Computed properties of Ba3Mg4Zn2Sb6 (P31m)

This crystal was modelled from BaZn2Sb2 (P-3m1) by replacing 66.7% of the Zn by Mg in an ordered pattern.

r2SCAN: meta-GGA DFT (VASP), gave the structure
HSE06: hybrid DFT (VASP), at the r2SCAN geometry
PBEsol: plane-wave DFT (VASP), relaxed for itself
PET-OMat-S: machine-learned potential, relaxed for itself

Computing times, on virtual CPUs of a shared Intel Xeon server
Method | k-points | One run
r2SCAN (VASP) | 5×5×4 | not given
r2SCAN (GPAW) | 5×5×4 | 69 min on 8 CPUs
PBEsol (VASP) | 5×5×4 | not given
HSE06 (VASP) | 6×6×4 | not given
PET-OMat-S | n/a | under 1 s on 1 CPU
One run is the wall time to compute the 15-atom cell from scratch, at fixed geometry with those k-points, plus any analysis of its bands, orbitals and charges, which differs between methods. HSE06 (VASP) takes its exact exchange from every second k-point along each axis.

Spin-orbit coupling is left out of the properties listed below, though the crystal holds Sb.

Trigonal, P31m (No. 157), with a = 8.168 Å, c = 8.147 Å
Zn 2b (1/3, 2/3, 0.374)
Mg 1a (0, 0, 0.379), 3c (0, 0.3350, 0.623)
Sb 2b (1/3, 2/3, 0.724), 1a (0, 0, 0.732), 3c (0, 0.3415, 0.273)
Ba 3c (0, 0.6662, 0.001)

Ba has 6 Sb at 3.45 to 3.54 Å; Mg has 4 Sb at 2.84 to 2.92 Å; Zn has 4 Sb at 2.81 to 2.85 Å.

At 0 K, PET-OMat-S finds no imaginary vibration at the zone centre. Its r2SCAN energy of mixing from BaZn2Sb2 and BaMg2Sb2 in the P-3m1 structure is +8 meV/atom.

Property | r2SCAN | HSE06 | PBEsol | PET-OMat-S
Band gap (eV) | 0.97 | 1.16 | 0.61 | n/a
Formation energy (eV/atom) | −0.840 | n/a | −0.674 | −0.663
Volume per atom (Å³) | 31.38 | n/a | 30.44 | 32.10
Bulk modulus (GPa) | n/a | n/a | n/a | 36
Harmonic-mean hole mass (m_e) | 0.21 | n/a | 0.17 | n/a

In r2SCAN the valence edge is mainly Sb p.